Relaxed structures: TmBi2O4I

In TmBi2O4I, every Bi atom was replaced by Sc or La. Each began in the structure of TmBi2O4I, and the atoms and the lattice relaxed within its symmetry.

TmBi2O4I (P4/mmm), spin-polarized, relaxed in PBEsol:
{"group": "P4/mmm", "cell": {"a": 3.872, "c": 9.511}, "sites": [["Bi", "2h", 0.5, 0.5, 0.2588], ["I", "1b", 0, 0, 0.5], ["O", "4i", 0, 0.5, 0.1421], ["Tm", "1a", 0, 0, 0]]}

TmBi2O4I (P4/mmm), spin-polarized, relaxed in r2SCAN:
{"group": "P4/mmm", "cell": {"a": 3.891, "c": 9.671}, "sites": [["Bi", "2h", 0.5, 0.5, 0.2534], ["I", "1b", 0, 0, 0.5], ["O", "4i", 0, 0.5, 0.1399], ["Tm", "1a", 0, 0, 0]]}

TmBi2O4I (P4/mmm), spin-polarized, relaxed in HSE06:
{"group": "P4/mmm", "cell": {"a": 3.88, "c": 9.67}, "sites": [["Bi", "2h", 0.5, 0.5, 0.2533], ["I", "1b", 0, 0, 0.5], ["O", "4i", 0, 0.5, 0.1407], ["Tm", "1a", 0, 0, 0]]}

TmBi2O4I (P4/mmm), spin-polarized, relaxed in HSEsol:
{"group": "P4/mmm", "cell": {"a": 3.847, "c": 9.506}, "sites": [["Bi", "2h", 0.5, 0.5, 0.256], ["I", "1b", 0, 0, 0.5], ["O", "4i", 0, 0.5, 0.1416], ["Tm", "1a", 0, 0, 0]]}

TmSc2O4I (P4/mmm), spin-polarized, unstable to distortion according to a learned potential, relaxed in r2SCAN:
{"group": "P4/mmm", "cell": {"a": 3.777, "c": 8.939}, "sites": [["I", "1b", 0, 0, 0.5], ["O", "4i", 0, 0.5, 0.1535], ["Sc", "2h", 0.5, 0.5, 0.2385], ["Tm", "1a", 0, 0, 0]]}

TmSc2O4I (P4/mmm), spin-polarized, unstable to distortion according to a learned potential, relaxed in HSE06:
{"group": "P4/mmm", "cell": {"a": 3.777, "c": 8.986}, "sites": [["I", "1b", 0, 0, 0.5], ["O", "4i", 0, 0.5, 0.1531], ["Sc", "2h", 0.5, 0.5, 0.2363], ["Tm", "1a", 0, 0, 0]]}

TmSc2O4I (P4/mmm), spin-polarized, unstable to distortion according to a learned potential, relaxed in HSEsol:
{"group": "P4/mmm", "cell": {"a": 3.742, "c": 8.838}, "sites": [["I", "1b", 0, 0, 0.5], ["O", "4i", 0, 0.5, 0.1541], ["Sc", "2h", 0.5, 0.5, 0.2391], ["Tm", "1a", 0, 0, 0]]}

TmLa2O4I (P4/mmm), spin-polarized, unstable to distortion according to a learned potential, relaxed in r2SCAN:
{"group": "P4/mmm", "cell": {"a": 4.036, "c": 9.669}, "sites": [["I", "1b", 0, 0, 0.5], ["La", "2h", 0.5, 0.5, 0.2473], ["O", "4i", 0, 0.5, 0.1383], ["Tm", "1a", 0, 0, 0]]}

TmLa2O4I (P4/mmm), spin-polarized, unstable to distortion according to a learned potential, relaxed in HSE06:
{"group": "P4/mmm", "cell": {"a": 4.032, "c": 9.725}, "sites": [["I", "1b", 0, 0, 0.5], ["La", "2h", 0.5, 0.5, 0.2454], ["O", "4i", 0, 0.5, 0.1384], ["Tm", "1a", 0, 0, 0]]}

TmLa2O4I (P4/mmm), spin-polarized, unstable to distortion according to a learned potential, relaxed in HSEsol:
{"group": "P4/mmm", "cell": {"a": 3.991, "c": 9.553}, "sites": [["I", "1b", 0, 0, 0.5], ["La", "2h", 0.5, 0.5, 0.2488], ["O", "4i", 0, 0.5, 0.1391], ["Tm", "1a", 0, 0, 0]]}
